Pd3Pt3Ge8 (Pm)

Pd3Pt3Ge8 was derived from Pt3Ge4 (R-3m) by replacing 50% of the Pt by Pd in an ordered pattern, then rearranging the Pt and Pd atoms into a pattern of space group Pm.

How was it computed?
r2SCAN: meta-GGA DFT (VASP), gave the structure
PBEsol: plane-wave DFT (VASP), relaxed for itself
PET-OMat-S: machine-learned potential, relaxed for itself

Computing times, on virtual CPUs of a shared Intel Xeon server
Method | k-points | One run
r2SCAN (VASP) | 9×5×4 | not given
r2SCAN (GPAW) | 9×5×4 | 6.3 min on 8 CPUs
PBEsol (VASP) | 9×5×4 | not given
TM (VASP) | 9×5×4 | not given
PET-OMat-S | n/a | under 1 s on 1 CPU
PBEsol+DMFT (w2dynamics) | 8×6×4 | not given
One run is the wall time to compute the 14-atom cell from scratch, at fixed geometry with those k-points, plus any analysis of its bands, orbitals and charges, which differs between methods. DMFT's k-points and times are for primitive cells, which can have fewer atoms, and one run covers its bands and all the iterations of its loop.

The density of states is a broadened average over interpolated bands, and can be 20% or more from the value at the Fermi level itself.

What does the calculation predict?
Method | Formation energy (eV/atom) | Volume per atom (Å³) | Bulk modulus (GPa) | Density of states within 0.4 eV of E_F (states/eV per atom)
r2SCAN | −0.318 | 17.55 | n/a | 0.34
PBEsol | −0.375 | 17.33 | n/a | 0.35
PET-OMat-S | −0.353 | 18.18 | 113 | n/a

It has no band gap in r2SCAN. Dynamical mean-field theory (PBEsol+DMFT in w2dynamics; U = 5.1 eV and J = 0.7 eV on Pd d) describes the paramagnet at 600 K. Such results depend on U and J. The paramagnet is a Fermi liquid. It has a mass enhancement of 1.0 and no large unscreened d moment.

What is known of its stability?
At 0 K, PET-OMat-S finds no imaginary vibration in a supercell of 56 atoms.

Where are the atoms?
The crystal is monoclinic (Pm). Its primitive cell in POSCAR format:
Pd3Pt3Ge8
1.0
3.9782 0 0
0 -6.8863 0.0097
0 2.3005 -8.9712
Ge Pd Pt
8 3 3
Direct
0 0.8019 0.4093
0.5 0.3047 0.4096
0 0.1955 0.5939
0.5 0.6965 0.5913
0.5 0.1175 0.8542
0 0.616 0.8518
0.5 0.8831 0.1467
0 0.3803 0.1436
0 0.0003 0.0019
0.5 0.5006 0.0022
0.5 0.6002 0.3011
0 0.899 0.7016
0.5 0.3983 0.7003
0 0.1018 0.3033